Relaxed structures: Fe3Pt4Ni2

Films of Fe3Pt4Ni2 were cut with (001) or (100) faces. Each has the bulk's composition, and bare surfaces. Indices refer to the conventional cell of the ordered crystal (C2/m). The in-plane lattice was held at the bulk's, and all atoms relaxed.

The (001) surface of Fe3Pt4Ni2 (C2/m), 7.6 Å film, spin-polarized, relaxed in r2SCAN:
9
Lattice="3.8306 0 0 -1.9153 4.1483 0 0 0 19.6903" pbc="T T F"
Fe 0 4.07 6.671
Pt 0 1.565 7.265
Ni 1.915 3.194 8.014
Pt 1.915 0.721 9.018
Fe 0 2.32 9.845
Pt 1.915 3.918 10.672
Ni 1.915 1.445 11.676
Pt 0 3.075 12.426
Fe 0 0.569 13.019

The (001) surface of Fe3Pt4Ni2 (C2/m), 7.6 Å film, spin-polarized, relaxed in PBEsol:
9
Lattice="3.7677 0 0 -1.8839 4.0996 0 0 0 19.6903" pbc="T T F"
Fe 0 3.982 6.681
Pt 0 1.534 7.268
Ni 1.884 3.138 8.053
Pt 1.884 0.706 9.022
Fe 0 2.292 9.845
Pt 1.884 3.879 10.668
Ni 1.884 1.447 11.637
Pt 0 3.051 12.422
Fe 0 0.603 13.009

The (100) surface of Fe3Pt4Ni2 (C2/m), 7.8 Å film, spin-polarized, relaxed in r2SCAN:
18
Lattice="3.8306 0 0 0 7.9523 0 0 0 19.6437" pbc="T T F"
Ni 0 5.486 6.594
Pt 0 0.005 6.697
Fe 0 2.731 6.724
Pt 1.915 4.143 7.694
Fe 1.915 6.744 7.811
Pt 1.915 1.447 7.938
Fe 0 2.873 9.127
Pt 0 5.464 9.157
Ni 0 0.242 9.25
Ni 1.915 4.119 10.393
Fe 1.915 1.488 10.517
Pt 1.915 6.849 10.487
Pt 0 2.913 11.706
Fe 0 5.568 11.833
Pt 0 0.217 11.949
Fe 1.915 1.63 12.92
Pt 1.915 4.355 12.947
Ni 1.915 6.827 13.05

The (100) surface of Fe3Pt4Ni2 (C2/m), 7.8 Å film, spin-polarized, relaxed in PBEsol:
18
Lattice="3.7677 0 0 0 7.9008 0 0 0 19.6437" pbc="T T F"
Pt 0 0.026 6.678
Fe 0 2.743 6.733
Ni 0 5.443 6.662
Pt 1.884 4.106 7.735
Fe 1.884 6.685 7.797
Pt 1.884 1.443 7.912
Fe 0 2.835 9.151
Pt 0 5.425 9.204
Ni 0 0.261 9.251
Ni 1.884 4.072 10.393
Pt 1.884 6.808 10.439
Fe 1.884 1.497 10.493
Pt 0 2.889 11.732
Fe 0 5.548 11.847
Pt 0 0.226 11.909
Fe 1.884 1.589 12.91
Pt 1.884 4.306 12.966
Ni 1.884 6.79 12.981
